Relaxed structures: Be2SeTe

In Be2SeTe, every Be atom was replaced by Mg or Cd. Each began in the structure of Be2SeTe, and the atoms and the lattice relaxed within its symmetry.

Be2SeTe (P-4m2), relaxed in MS-PBEl (VASP):
{"group": "P-4m2", "cell": {"a": 3.844, "c": 5.428}, "sites": [["Be", "2g", 0, 0.5, 0.2701], ["Se", "1c", 0.5, 0.5, 0.5], ["Te", "1a", 0, 0, 0]]}

Be2SeTe (P-4m2), relaxed in SCAN (VASP):
{"group": "P-4m2", "cell": {"a": 3.825, "c": 5.395}, "sites": [["Be", "2g", 0, 0.5, 0.2706], ["Se", "1c", 0.5, 0.5, 0.5], ["Te", "1a", 0, 0, 0]]}

Mg2SeTe (P-4m2), relaxed in MS-PBEl (VASP):
{"group": "P-4m2", "cell": {"a": 4.43, "c": 6.244}, "sites": [["Mg", "2g", 0, 0.5, 0.2716], ["Se", "1c", 0.5, 0.5, 0.5], ["Te", "1a", 0, 0, 0]]}

Mg2SeTe (P-4m2), relaxed in SCAN (VASP):
{"group": "P-4m2", "cell": {"a": 4.38, "c": 6.172}, "sites": [["Mg", "2g", 0, 0.5, 0.2723], ["Se", "1c", 0.5, 0.5, 0.5], ["Te", "1a", 0, 0, 0]]}

Cd2SeTe (P-4m2), relaxed in MS-PBEl (VASP):
{"group": "P-4m2", "cell": {"a": 4.522, "c": 6.343}, "sites": [["Cd", "2g", 0, 0.5, 0.2656], ["Se", "1c", 0.5, 0.5, 0.5], ["Te", "1a", 0, 0, 0]]}

Cd2SeTe (P-4m2), relaxed in SCAN (VASP):
{"group": "P-4m2", "cell": {"a": 4.491, "c": 6.279}, "sites": [["Cd", "2g", 0, 0.5, 0.2661], ["Se", "1c", 0.5, 0.5, 0.5], ["Te", "1a", 0, 0, 0]]}
